Nb2HgCl6 (C2/m)

This crystal was modelled from V2CdCl6 (C2/m) by replacing V by Nb, then replacing Cd by Hg.

Method
Our DFT code relaxed the cell in r2SCAN+D3(BJ), with our DFT code's soft PAW datasets, plane waves to 500 eV, Gaussian smearing of 0.1 eV. A copy was also relaxed with the hybrid HSE06+D3(BJ) (our DFT code) and rVV10 (our DFT code).

Computing times, on virtual CPUs of a shared AMD EPYC server
Method | k-points | One run
r2SCAN+D3(BJ) (our DFT code) | 9×9×4 | 2.7 min on 1 CPU
rVV10 (our DFT code) | 9×9×4 | 88 s on 1 CPU
M11-L (VASP) | 9×9×4 | not given
r2SCAN+D3(BJ)+SOC (our DFT code) | 9×9×4 | 84 s on 4 CPUs
HSE06+D3(BJ) (our DFT code) | 9×9×4 | 75 s on 8 CPUs
PBEsol+DMFT (w2dynamics) | 12×12×4 | not given
One run is the wall time to compute the 9-atom cell from scratch, at fixed geometry with those k-points, plus any analysis of its bands, orbitals and charges, which differs between methods. DMFT's k-points and times are for primitive cells, which can have fewer atoms, and one run covers its bands and all the iterations of its loop.

An atom moved by 1.7 Å as the cell relaxed, so its bonds may not be those that it was built with. The cell's proportions changed by 38% as it relaxed. HSE06+D3(BJ) (our DFT code): In tests on layered crystals, this functional made a layer's own lattice about 1% too small, and put the layers about 3% too close.

Properties
Property | Method and value
Formation energy (eV/atom) | r2SCAN+D3(BJ) gives −1.305, HSE06+D3(BJ) gives −1.183, rVV10 gives −1.241
Volume per atom (Å³) | r2SCAN+D3(BJ) gives 23.71, HSE06+D3(BJ) gives 22.58, rVV10 gives 24.21
Bulk modulus (GPa) | HSE06+D3(BJ) gives 25, rVV10 gives 23
Shear modulus (GPa) | HSE06+D3(BJ) gives 12, rVV10 gives 9

It has no band gap in r2SCAN+D3(BJ). It has none in HSE06+D3(BJ) either. Local-orbital LDA in the program SIESTA has no result, as it relaxes the crystal to another structure. The hybrid sX-LDA in the program VASP has no result, as it failed a test of convergence. Dynamical mean-field theory (PBEsol+DMFT in w2dynamics; U = 3.1 eV and J = 0.48 eV on Nb d; a static U of 4 eV on Cl p) describes the paramagnet at 600 K. Such results depend on U and J, and some true Mott insulators stay metals. The paramagnet is a Fermi liquid. It has a mass enhancement of 1.1 and no large unscreened d moment.

Stability
At 0 K, r2SCAN+D3(BJ) finds a vibration that is very soft or unstable.

Structure
The crystal is monoclinic, C2/m (No. 12), with a = 12.985 Å, b = 3.217 Å, c = 10.236 Å, β = 93.6°. Its sites are Cl 4i (0.0873, 0, 0.3083), 4i (0.3739, 0, 0.4156), 4i (0.7718, 0, 0.1609); Nb 4i (0.2741, 0, 0.6192); Hg 2a (0, 0, 0).